Relaxed structures: Sb2S3

In Sb2S3, one Sb atom in 16 (3-fold site) was replaced by Na, Ca or Zr. All runs used one cell of 40 atoms, in which the atoms and the lattice relaxed.

Na substituting for Sb (3-fold site) in Sb2S3 (Pnma), 1 in 16, relaxed in r2SCAN+D3(BJ):
40
Lattice="0 -7.6297 0 11.6789 0 -0.0389 -0.0365 3.8149 10.9007" pbc="T T T"
S 1.355 -4.713 0.329
S 1.355 -1.009 0.329
Sb 7.532 -4.764 0.376
Sb 7.532 -0.958 0.376
S 5.286 -4.782 1.401
S 5.286 -0.94 1.401
Sb 0.28 -2.861 1.513
Na 11.543 -6.676 1.863
S 8.257 -6.676 2.089
S 8.238 -2.861 2.089
S 2.457 -2.861 3.172
S 2.416 0.954 3.227
Sb 6.208 -2.861 3.623
Sb 6.205 0.954 3.6
S 11.185 -4.785 4.13
S 11.185 -0.938 4.13
Sb 1.853 -4.802 4.822
S 7.344 -4.765 4.845
S 7.344 -0.958 4.845
Sb 1.853 -0.92 4.822
Sb 10.044 0.954 5.847
Sb 9.994 -2.861 5.887
S 4.43 -2.861 6.07
S 4.448 0.954 6.074
S 0.507 -2.861 7.142
S 0.538 0.954 7.106
Sb 5.536 -4.77 7.352
Sb 5.536 -0.952 7.352
S 9.212 -4.777 7.54
S 9.212 -0.945 7.54
S 3.444 -0.96 8.777
S 3.444 2.867 8.777
Sb 11.271 -0.986 9.025
Sb 11.271 2.894 9.025
S 6.312 0.954 9.537
S 6.319 -2.861 9.552
S 10.116 -2.861 10.281
S 10.116 0.954 10.271
Sb 3.993 0.954 10.485
Sb 4.072 -2.861 10.574

Na substituting for Sb (3-fold site) in Sb2S3 (Pnma), 1 in 16, relaxed in rVV10:
40
Lattice="0 -7.8345 0 11.6027 0 -0.0192 -0.0175 3.9173 11.0346" pbc="T T T"
Sb 7.525 -4.886 0.411
Sb 7.525 -0.989 0.411
S 1.437 -4.839 0.486
S 1.437 -1.037 0.486
S 5.223 -4.909 1.446
S 5.223 -0.967 1.446
Sb 0.316 -2.938 1.667
Na 11.486 -6.855 1.907
S 8.236 -6.855 2.142
S 8.224 -2.938 2.146
S 2.469 -2.938 3.29
S 2.458 0.979 3.316
Sb 6.085 0.979 3.644
Sb 6.103 -2.938 3.677
S 11.045 -4.92 4.092
S 11.045 -0.956 4.092
S 7.274 -4.896 4.907
S 7.274 -0.98 4.907
Sb 1.789 -4.948 4.96
Sb 1.789 -0.928 4.96
Sb 9.921 -2.938 5.927
Sb 9.942 0.979 5.877
S 4.375 -2.938 6.165
S 4.392 0.979 6.174
S 0.616 0.979 7.001
S 0.591 -2.938 7.051
Sb 5.526 -4.9 7.456
Sb 5.526 -0.976 7.456
S 9.175 -4.903 7.631
S 9.175 -0.972 7.631
S 3.368 -0.986 8.895
S 3.368 2.944 8.895
Sb 11.287 -1.008 9.158
Sb 11.287 2.967 9.158
S 6.322 0.979 9.639
S 6.325 -2.938 9.651
S 10.118 -2.938 10.417
S 10.082 0.979 10.386
Sb 3.936 0.979 10.638
Sb 4.013 -2.938 10.687

Ca substituting for Sb (3-fold site) in Sb2S3 (Pnma), 1 in 16, relaxed in r2SCAN+D3(BJ):
40
Lattice="0 -7.6775 0 11.4091 0 0.0554 0.0545 3.8388 11.0606" pbc="T T T"
Sb 7.387 -4.784 0.392
Sb 7.387 -0.974 0.392
S 1.358 -4.759 0.566
S 1.358 -0.999 0.566
S 5.154 -4.818 1.436
S 5.154 -0.94 1.436
Sb 0.303 -2.879 1.708
Ca 11.295 -6.718 2.027
S 8.117 -6.718 2.138
S 8.06 -2.879 2.132
S 2.358 -2.879 3.309
S 2.386 0.96 3.363
Sb 6.06 -2.879 3.677
Sb 6.072 0.96 3.693
S 10.854 -4.859 4.205
S 10.854 -0.899 4.205
S 7.187 -4.789 4.911
S 7.187 -0.969 4.911
Sb 1.753 -4.844 4.994
Sb 1.753 -0.915 4.994
Sb 9.818 0.96 5.958
Sb 9.726 -2.879 6.142
S 4.338 -2.879 6.247
S 4.378 0.96 6.23
S 0.651 0.96 6.93
S 0.61 -2.879 6.96
Sb 5.452 -4.794 7.499
Sb 5.452 -0.964 7.499
S 9.112 -4.795 7.766
S 9.112 -0.963 7.766
S 3.414 -0.955 8.988
S 3.414 2.874 8.988
Sb 11.219 -0.968 9.234
Sb 11.219 2.887 9.234
S 6.294 -2.879 9.745
S 6.298 0.96 9.74
S 10.027 0.96 10.417
S 10.074 -2.879 10.482
Sb 3.988 0.96 10.711
Sb 4.05 -2.879 10.785

Ca substituting for Sb (3-fold site) in Sb2S3 (Pnma), 1 in 16, relaxed in rVV10:
40
Lattice="0 -7.8622 0 11.5038 0 0.0354 0.0352 3.9311 11.1323" pbc="T T T"
Sb 7.472 -4.901 0.411
Sb 7.472 -0.996 0.411
S 1.383 -4.874 0.584
S 1.383 -1.023 0.584
S 5.183 -4.932 1.463
S 5.183 -0.964 1.463
Sb 0.283 -2.948 1.736
Ca 11.415 -6.879 2.016
S 8.219 -6.879 2.158
S 8.165 -2.948 2.158
S 2.428 -2.948 3.336
S 2.451 0.983 3.367
Sb 6.068 -2.948 3.7
Sb 6.069 0.983 3.716
S 10.942 -4.977 4.172
S 10.942 -0.92 4.172
S 7.235 -4.905 4.948
S 7.235 -0.992 4.948
Sb 1.788 -4.958 5.023
Sb 1.788 -0.939 5.023
Sb 9.861 0.983 5.985
Sb 9.786 -2.948 6.126
S 4.394 0.983 6.243
S 4.354 -2.948 6.257
S 0.612 -2.948 7.026
S 0.644 0.983 7.013
Sb 5.504 -4.91 7.534
Sb 5.504 -0.987 7.534
S 9.132 -4.907 7.783
S 9.132 -0.989 7.783
S 3.382 -0.979 9.018
S 3.382 2.945 9.018
Sb 11.297 -0.994 9.269
Sb 11.297 2.96 9.269
S 6.335 -2.948 9.767
S 6.336 0.983 9.761
S 10.079 0.983 10.483
S 10.135 -2.948 10.553
Sb 4.034 -2.948 10.815
Sb 3.98 0.983 10.762

Zr substituting for Sb (3-fold site) in Sb2S3 (Pnma), 1 in 16, relaxed in r2SCAN+D3(BJ):
40
Lattice="0 -7.8304 0 11.2021 0 0.0153 0.0152 3.9152 10.8859" pbc="T T T"
Sb 7.381 -4.886 0.434
Sb 7.381 -0.986 0.434
S 1.157 -4.973 0.69
S 1.157 -0.9 0.69
S 5.119 -4.972 1.4
S 5.119 -0.901 1.4
Sb 0.144 -2.936 1.762
Zr 11.036 -6.852 1.863
S 8.271 -6.852 2.11
S 7.913 -2.936 2.12
S 2.214 0.979 3.149
S 2.261 -2.936 3.214
Sb 5.848 -2.936 3.697
S 10.616 -5.076 3.895
S 10.616 -0.796 3.895
Sb 5.771 0.979 3.936
S 7.003 -4.863 4.84
S 7.003 -1.01 4.84
Sb 1.705 -4.943 4.851
Sb 1.705 -0.929 4.851
Sb 9.56 0.979 5.78
Sb 9.463 -2.936 5.98
S 4.264 0.979 6.079
S 4.211 -2.936 6.187
S 0.6 -2.936 6.655
S 0.596 0.979 6.759
Sb 5.346 -4.85 7.429
Sb 5.346 -1.023 7.429
S 8.928 -4.844 7.566
S 8.928 -1.028 7.566
S 3.302 -0.918 8.875
S 3.302 2.875 8.875
Sb 11.068 -0.973 9.022
Sb 11.068 2.93 9.022
S 6.177 -2.936 9.519
S 6.22 0.979 9.581
S 9.851 0.979 10.108
S 9.943 -2.936 10.277
Sb 3.951 0.979 10.549
Sb 4.008 -2.936 10.708

Zr substituting for Sb (3-fold site) in Sb2S3 (Pnma), 1 in 16, relaxed in rVV10:
40
Lattice="0 -7.9796 0 11.3123 0 0.0394 0.0387 3.9898 11.0168" pbc="T T T"
Sb 7.459 -4.977 0.441
Sb 7.459 -1.007 0.441
S 1.193 -5.086 0.713
S 1.193 -0.899 0.713
S 5.16 -5.055 1.463
S 5.16 -0.93 1.463
Sb 0.143 -2.992 1.803
Zr 11.158 -6.982 1.911
S 8.373 -6.982 2.152
S 8.047 -2.992 2.151
S 2.277 0.997 3.182
S 2.35 -2.992 3.253
Sb 5.913 -2.992 3.722
S 10.732 -5.168 3.94
S 10.732 -0.817 3.94
Sb 5.862 0.997 3.927
Sb 1.754 -5.037 4.903
S 7.092 -4.957 4.92
S 7.092 -1.027 4.92
Sb 1.754 -0.948 4.903
Sb 9.635 0.997 5.933
Sb 9.562 -2.992 6.074
S 4.287 0.997 6.135
S 4.232 -2.992 6.248
S 0.623 -2.992 6.785
S 0.623 0.997 6.879
Sb 5.403 -4.946 7.5
Sb 5.403 -1.039 7.5
S 8.994 -4.94 7.697
S 8.994 -1.045 7.697
S 3.305 -0.944 9
S 3.305 2.939 9
Sb 11.223 -0.995 9.153
Sb 11.223 2.99 9.153
S 6.258 -2.992 9.624
S 6.296 0.997 9.682
S 9.979 0.997 10.281
S 10.064 -2.992 10.446
Sb 3.989 0.997 10.703
Sb 4.026 -2.992 10.814
